Relaxed structures: IrSbTe

Films of IrSbTe with (001) faces were cut to different thicknesses. Each has the bulk's composition, and bare surfaces. The in-plane lattice was held at the bulk's, and all atoms relaxed.

IrSbTe (P213), relaxed in PBEsol (GPAW):
{"group": "P2_13", "cell": {"a": 6.388}, "sites": [["Ir", "4a", 0.0011, 0.0011, 0.0011], ["Sb", "4a", 0.1277, 0.8723, 0.3723], ["Te", "4a", 0.1259, 0.6259, 0.8741]]}

IrSbTe (P213), relaxed in LDA (SIESTA):
{"group": "P2_13", "cell": {"a": 6.409}, "sites": [["Ir", "4a", 0.0027, 0.0027, 0.0027], ["Sb", "4a", 0.1276, 0.8724, 0.3724], ["Te", "4a", 0.1262, 0.6262, 0.8738]]}

The (001) surface of IrSbTe (P213), 6.4 Å film, relaxed in HSE06 (VASP):
12
Lattice="6.4032 0 0 0 6.4032 0 0 0 17.8383" pbc="T T F"
Sb 5.49 0.92 6.595
Te 4.045 4.06 6.561
Ir 6.341 3.155 7.537
Ir 3.257 6.361 7.491
Sb 2.361 2.342 8.037
Te 0.807 5.573 7.985
Sb 4.042 5.544 9.801
Te 5.596 2.372 9.853
Ir 3.146 3.16 10.347
Ir 0.062 6.356 10.301
Sb 0.913 4.122 11.243
Te 2.358 0.858 11.277

The (001) surface of IrSbTe (P213), 6.4 Å film, relaxed in PBEsol (GPAW):
12
Lattice="6.3881 0 0 0 6.3881 0 0 0 17.8383" pbc="T T F"
Sb 5.474 0.927 6.595
Te 4.066 4.061 6.559
Ir 6.327 3.154 7.548
Ir 3.266 6.338 7.502
Sb 2.352 2.326 8.015
Te 0.829 5.553 7.979
Sb 4.036 5.52 9.823
Te 5.559 2.359 9.859
Ir 3.122 3.144 10.336
Ir 0.061 6.348 10.29
Sb 0.914 4.121 11.243
Te 2.322 0.867 11.279

The (001) surface of IrSbTe (P213), 6.4 Å film, relaxed in r2SCAN (VASP):
12
Lattice="6.4476 0 0 0 6.4476 0 0 0 17.8383" pbc="T T F"
Te 4.086 4.098 6.536
Sb 5.526 0.932 6.568
Ir 6.382 3.17 7.538
Ir 3.293 6.403 7.495
Sb 2.375 2.355 8.014
Te 0.822 5.609 7.967
Sb 4.072 5.579 9.824
Te 5.625 2.385 9.871
Ir 3.154 3.179 10.343
Ir 0.066 6.394 10.3
Te 2.361 0.874 11.302
Sb 0.922 4.155 11.271

The (001) surface of IrSbTe (P213), 6.4 Å film, relaxed in LDA (SIESTA):
12
Lattice="6.4095 0 0 0 6.4095 0 0 0 17.8383" pbc="T T F"
Te 4.071 4.068 6.535
Sb 5.507 0.927 6.57
Ir 6.358 3.158 7.535
Ir 3.287 6.373 7.498
Sb 2.361 2.334 8.019
Te 0.835 5.573 7.974
Sb 4.049 5.539 9.82
Te 5.575 2.368 9.864
Ir 3.123 3.168 10.341
Ir 0.052 6.363 10.303
Te 2.339 0.864 11.303
Sb 0.903 4.132 11.268

The (001) surface of IrSbTe (P213), 9.6 Å film, relaxed in HSE06 (VASP):
18
Lattice="6.4032 0 0 0 6.4032 0 0 0 21.0398" pbc="T T F"
Te 4.051 4.186 6.541
Sb 5.485 1.05 6.563
Ir 3.264 0.081 7.5
Ir 6.355 3.271 7.528
Te 0.802 5.707 8.017
Sb 2.399 2.489 8.097
Sb 4.046 5.562 9.74
Te 5.605 2.375 9.754
Ir 3.207 3.21 10.523
Ir 0.006 6.395 10.516
Te 2.404 0.826 11.286
Sb 0.845 4.043 11.3
Sb 5.601 0.713 12.942
Te 4.004 3.897 13.022
Ir 0.062 3.121 13.54
Ir 3.153 6.334 13.512
Sb 2.283 2.152 14.477
Te 0.849 5.419 14.499

The (001) surface of IrSbTe (P213), 9.6 Å film, relaxed in PBEsol (GPAW):
18
Lattice="6.3881 0 0 0 6.3881 0 0 0 21.0398" pbc="T T F"
Te 4.07 4.216 6.543
Sb 5.452 1.086 6.568
Ir 3.256 0.102 7.515
Ir 6.339 3.299 7.544
Te 0.806 5.715 8.014
Sb 2.386 2.5 8.086
Sb 4.045 5.541 9.741
Te 5.581 2.367 9.755
Ir 3.199 3.198 10.523
Ir 0.005 6.384 10.517
Te 2.387 0.827 11.285
Sb 0.851 4.041 11.299
Sb 5.58 0.694 12.954
Te 4 3.867 13.026
Ir 0.062 3.092 13.525
Ir 3.145 6.283 13.496
Sb 2.257 2.108 14.471
Te 0.875 5.367 14.497

The (001) surface of IrSbTe (P213), 9.6 Å film, relaxed in r2SCAN (VASP):
18
Lattice="6.4476 0 0 0 6.4476 0 0 0 21.0398" pbc="T T F"
Sb 5.518 1.054 6.529
Te 4.089 4.214 6.505
Ir 3.296 0.072 7.486
Ir 6.394 3.281 7.515
Te 0.812 5.734 7.987
Sb 2.412 2.493 8.066
Sb 4.076 5.599 9.737
Te 5.639 2.392 9.752
Ir 3.223 3.233 10.515
Ir -0.001 6.439 10.525
Te 2.415 0.832 11.288
Sb 0.853 4.073 11.303
Sb 5.636 0.731 12.974
Te 4.036 3.937 13.053
Ir 3.171 6.39 13.525
Ir 0.072 3.151 13.554
Sb 2.294 2.17 14.51
Te 0.865 5.458 14.535

The (001) surface of IrSbTe (P213), 9.6 Å film, relaxed in LDA (SIESTA):
18
Lattice="6.4095 0 0 0 6.4095 0 0 0 21.0398" pbc="T T F"
Sb 5.483 1.075 6.54
Te 4.072 4.215 6.512
Ir 3.276 0.106 7.509
Ir 6.366 3.294 7.523
Te 0.809 5.726 8.012
Sb 2.393 2.503 8.084
Sb 4.055 5.559 9.735
Te 5.599 2.376 9.752
Ir 3.199 3.219 10.516
Ir 6.404 6.395 10.524
Te 2.394 0.829 11.287
Sb 0.85 4.055 11.305
Sb 5.597 0.702 12.956
Te 4.013 3.888 13.028
Ir 0.071 3.099 13.531
Ir 3.161 6.32 13.517
Sb 2.278 2.13 14.499
Te 0.867 5.4 14.528

The (001) surface of IrSbTe (P213), 12.8 Å film, relaxed in HSE06 (VASP):
24
Lattice="6.4032 0 0 0 6.4032 0 0 0 24.2413" pbc="T T F"
Te 4.019 4.12 6.53
Sb 5.473 0.978 6.557
Ir 3.241 0.017 7.486
Ir 6.328 3.208 7.512
Te 0.781 5.645 8.035
Sb 2.37 2.423 8.096
Te 5.591 2.323 9.744
Sb 4.021 5.509 9.725
Ir 3.188 3.157 10.509
Ir 6.39 6.342 10.516
Te 2.397 0.741 11.306
Sb 0.807 3.956 11.321
Sb 5.596 0.755 12.92
Te 4.006 3.942 12.935
Ir 0.013 3.14 13.725
Ir 3.216 6.359 13.732
Sb 2.382 2.307 14.516
Te 0.812 5.524 14.498
Sb 4.033 5.625 16.145
Te 5.622 2.443 16.207
Ir 0.075 0.007 16.729
Ir 3.163 3.219 16.755
Te 2.384 0.918 17.712
Sb 0.931 4.18 17.684

The (001) surface of IrSbTe (P213), 12.8 Å film, relaxed in PBEsol (GPAW):
24
Lattice="6.3881 0 0 0 6.3881 0 0 0 24.2413" pbc="T T F"
Te 4.036 4.13 6.534
Sb 5.448 0.996 6.561
Ir 3.236 0.023 7.496
Ir 6.319 3.216 7.519
Te 0.789 5.633 8.036
Sb 2.364 2.419 8.092
Te 5.571 2.304 9.74
Sb 4.021 5.478 9.724
Ir 3.181 3.135 10.514
Ir 6.381 6.319 10.516
Te 2.388 0.733 11.315
Sb 0.81 3.942 11.331
Sb 5.578 0.748 12.91
Te 4 3.927 12.926
Ir 0.007 3.125 13.725
Ir 3.207 6.329 13.727
Sb 2.367 2.284 14.517
Te 0.817 5.498 14.501
Sb 4.024 5.613 16.149
Te 5.599 2.439 16.205
Ir 0.069 0.022 16.722
Ir 3.152 3.218 16.746
Te 2.352 0.936 17.707
Sb 0.941 4.19 17.68

The (001) surface of IrSbTe (P213), 12.8 Å film, relaxed in r2SCAN (VASP):
24
Lattice="6.4476 0 0 0 6.4476 0 0 0 24.2413" pbc="T T F"
Sb 5.508 0.985 6.508
Te 4.056 4.151 6.481
Ir 3.272 0.014 7.457
Ir 6.373 3.219 7.481
Te 0.79 5.675 7.993
Sb 2.388 2.433 8.056
Te 5.629 2.343 9.726
Sb 4.049 5.552 9.71
Ir 3.206 3.185 10.49
Ir 6.43 6.387 10.507
Te 2.411 0.752 11.305
Sb 0.814 3.99 11.318
Sb 5.633 0.766 12.923
Te 4.037 3.976 12.936
Ir 0.018 3.163 13.735
Ir 3.242 6.409 13.751
Sb 2.398 2.328 14.532
Te 0.819 5.567 14.515
Te 5.657 2.451 16.249
Sb 4.059 5.657 16.185
Ir 3.175 3.238 16.784
Ir 0.074 6.443 16.76
Sb 0.94 4.209 17.733
Te 2.391 0.927 17.76

The (001) surface of IrSbTe (P213), 12.8 Å film, relaxed in LDA (SIESTA):
24
Lattice="6.4095 0 0 0 6.4095 0 0 0 24.2413" pbc="T T F"
Sb 5.482 0.989 6.53
Te 4.042 4.135 6.5
Ir 3.26 0.031 7.487
Ir 6.348 3.217 7.495
Te 0.796 5.649 8.032
Sb 2.371 2.425 8.084
Te 5.588 2.315 9.732
Sb 4.034 5.5 9.717
Ir 3.181 3.16 10.503
Ir 6.393 6.334 10.523
Te 2.395 0.741 11.314
Sb 0.812 3.959 11.331
Sb 5.598 0.755 12.911
Te 4.014 3.946 12.927
Ir 0.017 3.13 13.719
Ir 3.229 6.365 13.738
Sb 2.376 2.295 14.525
Te 0.822 5.519 14.509
Te 5.614 2.445 16.21
Sb 4.039 5.63 16.158
Ir 0.061 0.013 16.746
Ir 3.15 3.236 16.754
Te 2.367 0.93 17.742
Sb 0.928 4.194 17.711
